Crystal record: Tl2ReBr6 (C2/m)

The starting structure is a calculated one from the Alexandria database (agm003506083).

Structure relaxed by r2SCAN+rVV10 in our DFT code. Also run on that structure: the hybrid HSE06 (our DFT code). Relaxed separately: rVV10 (our DFT code).

Computing times, on virtual CPUs of a shared AMD EPYC server
Method | k-points | One run
r2SCAN+rVV10 (our DFT code) | 4×4×4 | 47 s on 2 CPUs
r2SCAN+rVV10 (VASP) | 4×4×4 | not given
rVV10 (our DFT code) | 4×4×4 | 63 s on 1 CPU
r2SCAN+rVV10+SOC (VASP) | 4×4×4 | not given
SCAN (VASP) | 4×4×4 | not given
HSEsol (our DFT code) | 3×3×3 | 54 s on 2 CPUs
HSE06 (our DFT code) | 3×3×3 | 54 s on 2 CPUs
One run is the wall time to compute the 9-atom cell from scratch, at fixed geometry with those k-points, plus any analysis of its bands, orbitals and charges, which differs between methods. Semilocal runs correct the energies, forces and stresses of HSEsol (our DFT code) and HSE06 (our DFT code) for a coarse k-mesh, and a single run's time leaves them out.

Spin-orbit coupling is left out of the properties listed below, though the crystal holds Re and Tl. The formation energy's elemental references include the Br2 molecule. The HSE06 k-mesh is coarse, which can put its gap about 0.05 eV off. Bulk Tl2ReBr6 was computed with parallel spins. At its relaxed geometry under rVV10, the lower of two antiparallel starts ends about 40 meV per magnetic atom lower, so the moment, gap and stability given are not the ground state's.

The crystal is monoclinic (C2/m). Its primitive cell in JSON:
{"lattice_angstrom": [[6.2434, -3.6078, 0.0157], [6.2434, 3.6078, 0.0157], [-0.0769, 0.0, 6.0589]], "species": ["Br", "Br", "Br", "Br", "Br", "Br", "Re", "Tl", "Tl"], "fractional": [[0.1657, 0.1657, 0.2383], [0.8343, 0.8343, 0.7617], [0.8345, 0.3298, 0.7649], [0.1655, 0.6702, 0.2351], [0.6702, 0.1655, 0.2351], [0.3298, 0.8345, 0.7649], [0.0, 0.0, 0.0], [0.332, 0.332, 0.8045], [0.668, 0.668, 0.1955]]}

Property | r2SCAN+rVV10 | HSE06 | rVV10
Band gap (eV) | 1.19 | 2.05 | 0.50
Formation energy (eV/atom) | −0.902 | n/a | −0.819
Spin moment per atom (μB) | 0.33 | 0.33 | 0.33
Volume per atom (Å³) | 30.33 | n/a | 30.80

In r2SCAN+rVV10 the valence edge is mainly Br p and Re d; the conduction edge is mainly Re d.

At 0 K, rVV10 finds a vibration that is very soft or unstable.